Relaxed structures: SrZrO3

Biaxial strain was applied to SrZrO3 in the (001) plane. Positive strain is tensile. The atoms and the rest of the lattice relaxed, so that the only stress is the imposed one.

SrZrO3 (Cmcm), -0.75% biaxial strain in the (001) plane, relaxed in PBEsol (VASP):
{"group": "Cmcm", "cell": {"a": 8.079, "b": 8.176, "c": 8.255}, "sites": [["O", "8e", 0.2028, 0.5, 0], ["O", "8f", 0, 0.206, 0.543], ["O", "8g", 0.2054, 0.2452, 0.25], ["Sr", "4c", 0, 0.0128, 0.25], ["Sr", "4c", 0, 0.493, 0.75], ["Zr", "8d", 0.25, 0.25, 0]]}

SrZrO3 (Cmcm), -1.5% biaxial strain in the (001) plane, relaxed in PBEsol (VASP):
{"group": "Cmcm", "cell": {"a": 8.018, "b": 8.115, "c": 8.308}, "sites": [["O", "8e", 0.1975, 0.5, 0], ["O", "8f", 0, 0.2004, 0.0394], ["O", "8g", 0.2094, 0.245, 0.75], ["Sr", "4c", 0, 0.0134, 0.75], ["Sr", "4c", 0, 0.4922, 0.25], ["Zr", "8d", 0.25, 0.25, 0]]}

SrZrO3 (Cmcm), -2.25% biaxial strain in the (001) plane, relaxed in PBEsol (VASP):
{"group": "Cmcm", "cell": {"a": 7.957, "b": 8.053, "c": 8.362}, "sites": [["O", "8e", 0.1926, 0.5, 0], ["O", "8f", 0, 0.1947, 0.5351], ["O", "8g", 0.2141, 0.245, 0.25], ["Sr", "4c", 0, 0.0134, 0.25], ["Sr", "4c", 0, 0.4917, 0.75], ["Zr", "8d", 0.25, 0.25, 0]]}

SrZrO3 (Cmcm), -2.25% biaxial strain in the (001) plane, other dimensions held, relaxed in PBEsol (VASP):
{"group": "Cmcm", "cell": {"a": 7.957, "b": 8.053, "c": 8.204}, "sites": [["O", "8e", 0.1965, 0.5, 0], ["O", "8f", 0, 0.1999, 0.5417], ["O", "8g", 0.2068, 0.2458, 0.25], ["Sr", "4c", 0, 0.0142, 0.25], ["Sr", "4c", 0, 0.4913, 0.75], ["Zr", "8d", 0.25, 0.25, 0]]}
